Relaxed structures: Ca2Cu3NiAs4

In Ca2Cu3NiAs4, a fraction x of the Cu atoms was replaced by Mn. Every composition used one cell of 20 atoms with 6 of these sites, and the atoms and the lattice relaxed.

Ca2Cu3NiAs4 (P-4m2), relaxed in r2SCAN (VASP):
{"group": "P-4m2", "cell": {"a": 4.167, "c": 9.965}, "sites": [["As", "1c", 0.5, 0.5, 0.5], ["As", "1d", 0, 0, 0.5], ["As", "2g", 0, 0.5, 0.1279], ["Ca", "2g", 0, 0.5, 0.7588], ["Cu", "1b", 0.5, 0.5, 0], ["Cu", "2g", 0, 0.5, 0.3661], ["Ni", "1a", 0, 0, 0]]}

Ca2Cu3NiAs4 (P-4m2), relaxed in PBEsol (Quantum ESPRESSO):
{"group": "P-4m2", "cell": {"a": 4.125, "c": 9.95}, "sites": [["As", "1c", 0.5, 0.5, 0.5], ["As", "1d", 0, 0, 0.5], ["As", "2g", 0, 0.5, 0.1278], ["Ca", "2g", 0, 0.5, 0.7602], ["Cu", "1b", 0.5, 0.5, 0], ["Cu", "2g", 0, 0.5, 0.3643], ["Ni", "1a", 0, 0, 0]]}

Ca4MnCu5Ni2As8 (I-42m), spin-polarized, relaxed in PBEsol (Quantum ESPRESSO):
{"group": "I-42m", "cell": {"a": 5.847, "c": 19.838}, "sites": [["As", "4d", 0, 0.5, 0.25], ["As", "4e", 0, 0, 0.2503], ["As", "8i", 0.2454, 0.2454, 0.0637], ["Ca", "8i", 0.2472, 0.2472, 0.3777], ["Cu", "2b", 0, 0, 0.5], ["Cu", "8i", 0.2495, 0.2495, 0.1826], ["Mn", "2a", 0, 0, 0], ["Ni", "4c", 0, 0.5, 0]]}

Ca2Mn2CuNiAs4 (I212121), spin-polarized, relaxed in PBEsol (Quantum ESPRESSO):
{"group": "I2_12_12_1", "cell": {"a": 5.903, "b": 5.916, "c": 19.562}, "sites": [["As", "4b", 0.25, 0.0053, 0.5], ["As", "4b", 0.25, 0.4929, 0.5], ["As", "4c", 0, 0.25, 0.3205], ["As", "4c", 0, 0.25, 0.8132], ["Ca", "4c", 0, 0.25, 0.1226], ["Ca", "4c", 0, 0.25, 0.625], ["Cu", "4c", 0, 0.25, 0.9339], ["Mn", "4a", 0.2399, 0, 0.25], ["Mn", "4c", 0, 0.25, 0.4416], ["Ni", "4a", 0.2399, 0.5, 0.25]]}

Ca4Mn5CuNi2As8 (Fmm2), spin-polarized, relaxed in PBEsol (Quantum ESPRESSO):
{"group": "Fmm2", "cell": {"a": 8.37, "b": 8.459, "c": 19.443}, "sites": [["As", "4a", 0, 0, 0.3203], ["As", "4a", 0, 0, 0.8121], ["As", "8b", 0.25, 0.25, 0.1828], ["As", "8c", 0, 0.25, 0.9995], ["As", "8d", 0.2491, 0, 0.5023], ["Ca", "4a", 0, 0, 0.1247], ["Ca", "4a", 0, 0, 0.6265], ["Ca", "8b", 0.25, 0.25, 0.3769], ["Cu", "4a", 0, 0, 0.9332], ["Mn", "4a", 0, 0, 0.4426], ["Mn", "8b", 0.25, 0.25, 0.0592], ["Mn", "8d", 0.2446, 0, 0.2497], ["Ni", "8c", 0, 0.2445, 0.2499]]}

Ca2Mn3NiAs4 (P-4m2), spin-polarized, relaxed in r2SCAN (VASP):
{"group": "P-4m2", "cell": {"a": 4.505, "c": 9.536}, "sites": [["As", "1c", 0.5, 0.5, 0.5], ["As", "1d", 0, 0, 0.5], ["As", "2g", 0, 0.5, 0.1258], ["Ca", "2g", 0, 0.5, 0.7527], ["Mn", "1b", 0.5, 0.5, 0], ["Mn", "2g", 0, 0.5, 0.3899], ["Ni", "1a", 0, 0, 0]]}

Ca2Mn3NiAs4 (P-4m2), spin-polarized, relaxed in PBEsol (Quantum ESPRESSO):
{"group": "P-4m2", "cell": {"a": 4.26, "c": 9.605}, "sites": [["As", "1c", 0.5, 0.5, 0.5], ["As", "1d", 0, 0, 0.5], ["As", "2g", 0, 0.5, 0.1328], ["Ca", "2g", 0, 0.5, 0.7486], ["Mn", "1b", 0.5, 0.5, 0], ["Mn", "2g", 0, 0.5, 0.3825], ["Ni", "1a", 0, 0, 0]]}
